Crystal record: Li5Sb (R32)

This crystal was built from Li5Bi (R32; itself made from Au5Sn by substitution) by replacing Bi by Sb.

Structure relaxed by PBE in the program GPAW. Relaxed separately: the machine-learned potential PET-MAD-S 1.6.

Computing times, on virtual CPUs of a shared server
Method | k-points | One run
PBE (GPAW) | 9×9×9 | 70 s on 2 CPUs
LAK (VASP) | 9×9×9 | not given
PET-MAD-S 1.6 | n/a | under 1 s on 1 CPU
One run is the wall time to compute the 6-atom cell from scratch, at fixed geometry with those k-points, plus any analysis of its bands, orbitals and charges, which differs between methods.

A machine-learned potential finds that this structure, once disturbed, distorts and gains at least 19 meV per atom. The density of states is a broadened average over interpolated bands, and can be 20% or more from the value at the Fermi level itself.

The crystal is trigonal (R32). Its primitive cell in POSCAR format:
Li5Sb
1.0
2.5581 1.4769 4.8673
-2.5581 1.4769 4.8673
0 -2.9539 4.8673
Li Sb
5 1
Direct
0.6533 0.6533 0.6533
0.5 0.1487 0.8513
0.8513 0.5 0.1487
0.1487 0.8513 0.5
0.3467 0.3467 0.3467
0 0 0

Property | Method and value
Formation energy (eV/atom) | PBE gives −0.322, PET-MAD-S 1.6 gives −0.373
Volume per atom (Å³) | PBE gives 18.39, PET-MAD-S 1.6 gives 18.24
Density of states at E_F (states/eV per atom) | PBE gives 0.40
Highest phonon at Γ (cm⁻¹) | PET-MAD-S 1.6 gives 379

It has no band gap in PBE.

At 0 K, local-orbital PBE in the program SIESTA finds no imaginary vibration at the zone centre, though PET-MAD-S 1.6 finds almost no stiffness against one strain.